Relaxed structures: CsGeBr3

One point defect at a time was put into CsGeBr3: Br vacancy; Br interstitial. The perfect cell has 35 atoms. Its lattice was held, and the atoms relaxed.

CsGeBr3 (R3m), relaxed in PBEsol:
{"group": "R3m", "cell": {"a": 7.738, "c": 9.552}, "sites": [["Br", "9b", 0.1693, 0.3387, 0.3249], ["Cs", "3a", 0, 0, 0.9963], ["Ge", "3a", 0, 0, 0.5111]]}

A neutral Br vacancy in CsGeBr3 (R3m), 35-atom cell, relaxed in PBEsol:
34
Lattice="0 0 9.5517 11.6075 -2.2339 -3.1839 7.7384 8.9355 3.1839" pbc="T T T"
Br 11.51 -0.085 -0.009
Br 3.841 -0.036 0.035
Cs 7.652 0.121 0.053
Br 9.647 3.346 0.053
Br 13.649 3.397 0.175
Ge 7.797 4.493 1.575
Ge 15.491 4.478 1.565
Br 9.726 5.554 3.147
Br 9.548 -1.172 3.161
Cs 3.876 2.218 3.206
Br 7.727 2.208 3.243
Cs 11.601 2.253 3.227
Br 5.732 -1.085 3.303
Br 5.865 5.649 3.328
Br 13.644 5.653 3.35
Ge 7.735 0.007 4.728
Ge 11.64 6.721 4.746
Ge 0.052 0.029 4.751
Br 1.835 1.073 6.25
Br 9.506 7.761 6.319
Br 5.79 1.135 6.443
Br 9.741 1.138 6.393
Br 13.517 1.122 6.424
Cs 7.819 4.337 6.392
Br 3.954 4.505 6.506
Br 11.621 4.457 6.455
Cs 15.414 4.44 6.556
Ge 11.601 2.227 7.895
Ge 3.943 2.282 7.967
Cs 0.063 0.026 9.419
Br 7.664 6.635 9.542
Br 5.734 3.312 9.606
Cs 11.605 6.702 9.591
Br 15.546 6.718 9.694

A neutral Br interstitial in CsGeBr3 (R3m), 35-atom cell, relaxed in PBEsol:
36
Lattice="0 0 9.5517 11.6075 -2.2339 -3.1839 7.7384 8.9355 3.1839" pbc="T T T"
Br 4.984 -0.662 -0.827
Br 9.606 3.415 0.111
Br 11.79 -0.047 0.224
Cs 8.149 0.188 0.233
Br 13.509 3.377 0.192
Br 2.6 0.707 0.931
Ge 7.599 4.437 1.611
Ge 15.27 4.389 1.82
Br 9.675 5.975 3.09
Br 5.77 -0.839 3.187
Cs 11.583 2.213 3.247
Br 17.399 5.753 3.245
Br 9.63 -1.069 3.261
Br 15.534 2.331 3.272
Br 7.901 2.402 3.336
Br 5.77 5.573 3.267
Br 13.522 5.252 3.504
Cs 3.934 2.498 3.557
Ge 11.381 7.284 4.461
Ge 7.585 0.025 4.807
Ge 19.258 6.683 4.764
Br 5.884 1.437 6.281
Br 13.501 1.551 6.264
Br 11.405 4.421 6.418
Cs 7.677 4.523 6.448
Br 9.713 1.074 6.493
Cs 15.419 4.568 6.509
Br 9.531 7.593 6.636
Br 2.01 0.858 6.687
Ge 11.58 2.304 7.794
Ge 3.851 1.635 8.295
Cs 11.441 6.447 9.326
Cs 18.804 6.564 9.435
Br 15.212 6.837 9.52
Br 7.489 6.605 9.58
Br 5.793 3.204 9.835
